Relaxed structures: Zr2TiGeO8

One point defect at a time was put into Zr2TiGeO8: O vacancy (next to 1 Ge, 1 Ti and 1 Zr); Ge-on-Zr antisite. The perfect cell has 36 atoms. Its lattice was held, and the atoms relaxed.

Zr2TiGeO8 (C2/m), relaxed in HSE06:
{"group": "C2/m", "cell": {"a": 9.339, "b": 6.195, "c": 4.675, "beta": 91.03}, "sites": [["Ge", "2c", 0, 0, 0.5], ["O", "4i", 0.146, 0.5, 0.7978], ["O", "4i", 0.1465, 0, 0.7849], ["O", "8j", 0.0913, 0.2432, 0.316], ["Ti", "2d", 0, 0.5, 0.5], ["Zr", "4e", 0.25, 0.25, 0]]}

Zr2TiGeO8 (C2/m), relaxed in r2SCAN:
{"group": "C2/m", "cell": {"a": 9.362, "b": 6.215, "c": 4.688, "beta": 90.98}, "sites": [["Ge", "2c", 0, 0, 0.5], ["O", "4i", 0.1454, 0.5, 0.7989], ["O", "4i", 0.1457, 0, 0.7845], ["O", "8j", 0.0919, 0.2425, 0.3164], ["Ti", "2d", 0, 0.5, 0.5], ["Zr", "4e", 0.25, 0.25, 0]]}

A neutral O vacancy (next to 1 Ge, 1 Ti and 1 Zr) in Zr2TiGeO8 (C2/m), 36-atom cell, relaxed in HSE06:
35
Lattice="4.6272 -3.0976 -4.6328 -4.7112 -3.0976 -4.7168 -0.042 6.1953 -4.6748" pbc="T T T"
Ge -0.11 -0.041 -11.68
O 0.734 -1.497 -10.839
O 0.776 1.448 -10.798
O -1.496 -0.049 -10.369
Zr -2.539 1.543 -9.488
Zr 2.296 1.51 -9.36
Zr -2.142 -1.537 -9.115
O -3.412 -0.053 -8.511
O 1.224 -3.098 -8.389
O 1.437 -0.001 -8.411
O -3.464 3.082 -8.415
O 1.375 3.021 -8.26
O -1.045 1.848 -8.035
O -0.92 -4.761 -7.82
O -0.773 -1.454 -7.769
O 3.753 1.556 -7.843
Ti -0.272 3.222 -7.266
Ti 4.486 -0.025 -7.074
Ti 0.022 -3.152 -6.877
Ge 0.159 -0.063 -6.703
O -3.897 -1.542 -6.244
O 0.786 4.825 -6.232
O 0.861 -1.784 -5.965
O -1.5 -3.08 -5.725
O 3.279 -3.065 -5.642
O -1.504 -0.046 -5.647
O 3.225 0.006 -5.576
O -1.262 3.053 -5.639
Zr -2.432 1.532 -4.769
Zr -2.506 -1.55 -4.746
Zr 2.358 -1.577 -4.524
O 1.318 0.062 -3.719
O -0.942 -1.423 -3.277
O -0.917 1.51 -3.214
Ge -0.029 0.067 -2.35

A neutral O vacancy (next to 1 Ge, 1 Ti and 1 Zr) in Zr2TiGeO8 (C2/m), 36-atom cell, relaxed in PBEsol:
35
Lattice="4.6412 -3.0996 -4.6452 -4.7142 -3.0996 -4.7182 -0.0365 6.1992 -4.6817" pbc="T T T"
Ge -0.091 -0.031 -11.694
O 0.746 -1.503 -10.85
O 0.793 1.45 -10.807
O -1.492 -0.045 -10.382
Zr -2.525 1.544 -9.477
Zr 2.197 -1.568 -9.419
Zr 2.314 1.517 -9.394
Zr -2.142 -1.538 -9.14
O -3.421 -0.061 -8.53
O 1.239 -3.101 -8.406
O 1.449 0.012 -8.404
O -3.438 3.09 -8.416
O 1.389 3.015 -8.268
O -1.01 1.785 -8.011
O 3.772 1.567 -7.866
O -0.911 -4.758 -7.837
O -0.773 -1.455 -7.785
Ti -0.26 3.223 -7.272
Ti 4.474 -0.027 -7.113
Ti 0.024 -3.139 -6.896
Ge 0.166 -0.036 -6.757
O -3.891 -1.533 -6.252
O 0.806 4.813 -6.237
O 0.88 -1.793 -5.979
O -1.492 -3.089 -5.714
O 3.299 -3.063 -5.643
O -1.486 -0.028 -5.645
O 3.215 0.004 -5.601
O -1.255 3.053 -5.638
Zr -2.499 -1.545 -4.766
Zr 2.356 -1.575 -4.524
O 1.314 0.067 -3.735
O -0.941 -1.433 -3.28
O -0.93 1.505 -3.217
Ge -0.021 0.064 -2.347

A neutral O vacancy (next to 1 Ge, 1 Ti and 1 Zr) in Zr2TiGeO8 (C2/m), 36-atom cell, relaxed in r2SCAN:
35
Lattice="4.6407 -3.1073 -4.6477 -4.7212 -3.1073 -4.7281 -0.0402 6.2147 -4.6879" pbc="T T T"
Ge -0.104 -0.039 -11.712
O 0.741 -1.495 -10.869
O 0.783 1.45 -10.825
O -1.494 -0.047 -10.404
Zr -2.541 1.546 -9.508
Zr 2.304 1.517 -9.39
Zr -2.147 -1.54 -9.146
O -3.426 -0.056 -8.539
O 1.228 -3.107 -8.416
O 1.442 0 -8.42
O -3.465 3.094 -8.43
O 1.381 3.029 -8.281
O -1.038 1.828 -8.046
O 3.767 1.569 -7.868
O -0.918 -4.779 -7.845
O -0.773 -1.443 -7.793
Ti -0.268 3.228 -7.282
Ti 4.486 -0.03 -7.107
Ti 0.024 -3.157 -6.899
Ge 0.163 -0.059 -6.732
O -3.903 -1.55 -6.261
O 0.794 4.841 -6.246
O 0.868 -1.78 -5.987
O -1.498 -3.091 -5.737
O 3.293 -3.076 -5.661
O -1.495 -0.043 -5.666
O 3.234 0.005 -5.595
O -1.258 3.063 -5.647
Zr -2.51 -1.554 -4.763
Zr -2.441 1.536 -4.786
Zr 2.364 -1.581 -4.533
O 1.318 0.063 -3.725
O -0.942 -1.428 -3.285
O -0.925 1.505 -3.223
Ge -0.028 0.063 -2.356

A neutral Ge-on-Zr antisite in Zr2TiGeO8 (C2/m), 36-atom cell, relaxed in HSE06:
36
Lattice="4.6272 -3.0976 -4.6328 -4.7112 -3.0976 -4.7168 -0.042 6.1953 -4.6748" pbc="T T T"
Ge -0.105 0 -11.687
O 0.794 1.498 -10.86
O 0.719 -1.424 -10.776
O -1.52 0.131 -10.306
Zr 2.188 -1.572 -9.366
Ge -2.419 1.549 -9.371
Zr 2.251 1.549 -9.329
O -3.349 0.163 -8.484
O 1.304 -3.138 -8.386
O -3.317 2.966 -8.435
O 1.284 3.102 -8.408
O 1.265 0 -8.327
O -1.022 1.524 -7.96
O -0.887 -4.771 -7.923
O -0.965 -1.501 -7.88
O 3.707 1.6 -7.797
Ge -0.168 0.028 -7.098
Ti -0.063 3.098 -7.012
Ti -0.009 -3.083 -6.913
O -3.83 -1.596 -6.186
O 0.745 1.504 -6.19
O 0.765 -1.593 -6.134
O 0.896 4.672 -6.065
O 3.278 -3.098 -5.655
O -1.425 -0.023 -5.692
O -1.446 -3.26 -5.582
O 3.239 0.04 -5.596
O -1.41 3.093 -5.616
Zr -2.359 -1.615 -4.665
Zr 2.275 1.615 -4.685
Zr 2.355 -1.525 -4.616
O 1.341 0.023 -3.657
O -0.829 -1.504 -3.16
O -0.849 1.593 -3.216
Ti -0.075 3.083 -2.437
Ge 0.084 -0.028 -2.251

A neutral Ge-on-Zr antisite in Zr2TiGeO8 (C2/m), 36-atom cell, relaxed in PBEsol:
36
Lattice="4.6412 -3.0996 -4.6452 -4.7142 -3.0996 -4.7182 -0.0365 6.1992 -4.6817" pbc="T T T"
Ge -0.091 0 -11.704
O 0.809 1.5 -10.871
O 0.738 -1.444 -10.795
O -1.503 0.122 -10.323
Zr 2.205 -1.575 -9.383
Ge -2.412 1.55 -9.382
Zr 2.266 1.55 -9.345
O -3.349 0.154 -8.496
O 1.325 -3.137 -8.389
O -3.32 2.978 -8.441
O 1.296 3.107 -8.431
O 1.282 -0.002 -8.347
O -1.016 1.53 -7.969
O -0.884 -4.755 -7.932
O -0.963 -1.52 -7.896
O 3.722 1.6 -7.819
Ge -0.151 0.014 -7.101
Ti -0.055 3.1 -7.023
Ti -0.004 -3.084 -6.915
O -3.824 -1.579 -6.185
O 0.759 1.508 -6.2
O 0.772 -1.568 -6.143
O 0.906 4.67 -6.077
O 3.287 -3.098 -5.662
O -1.422 -0.025 -5.694
O -1.438 -3.253 -5.586
O 3.243 0.037 -5.619
O -1.405 3.092 -5.614
Zr -2.36 -1.607 -4.661
Zr 2.287 1.607 -4.702
Zr 2.363 -1.525 -4.625
O 1.349 0.025 -3.669
O -0.832 -1.508 -3.163
O -0.845 1.568 -3.22
Ti -0.069 3.084 -2.448
Ge 0.078 -0.014 -2.262

A neutral Ge-on-Zr antisite in Zr2TiGeO8 (C2/m), 36-atom cell, relaxed in r2SCAN:
36
Lattice="4.6407 -3.1073 -4.6477 -4.7212 -3.1073 -4.7281 -0.0402 6.2147 -4.6879" pbc="T T T"
Ge -0.101 0 -11.72
O 0.801 1.496 -10.891
O 0.727 -1.43 -10.807
O -1.516 0.131 -10.339
Zr 2.199 -1.579 -9.392
Ge -2.421 1.554 -9.396
Zr 2.26 1.554 -9.356
O -3.356 0.166 -8.512
O -3.326 2.976 -8.453
O 1.311 -3.147 -8.406
O 1.287 3.113 -8.438
O 1.269 -0.001 -8.348
O -1.026 1.525 -7.985
O -0.888 -4.784 -7.945
O -0.968 -1.509 -7.904
O 3.719 1.611 -7.821
Ge -0.163 0.023 -7.116
Ti -0.06 3.107 -7.032
Ti -0.01 -3.094 -6.93
O -3.833 -1.598 -6.2
O 0.767 -1.583 -6.151
O 0.75 1.505 -6.209
O 0.906 4.69 -6.079
O 3.292 -3.107 -5.675
O -1.424 -0.023 -5.712
O -1.446 -3.274 -5.592
O 3.25 0.04 -5.618
O -1.408 3.101 -5.626
Zr -2.364 -1.619 -4.672
Zr 2.283 1.619 -4.703
Zr 2.361 -1.528 -4.632
O 1.344 0.023 -3.664
O -0.83 -1.505 -3.166
O -0.847 1.583 -3.225
Ti -0.07 3.094 -2.446
Ge 0.083 -0.023 -2.26
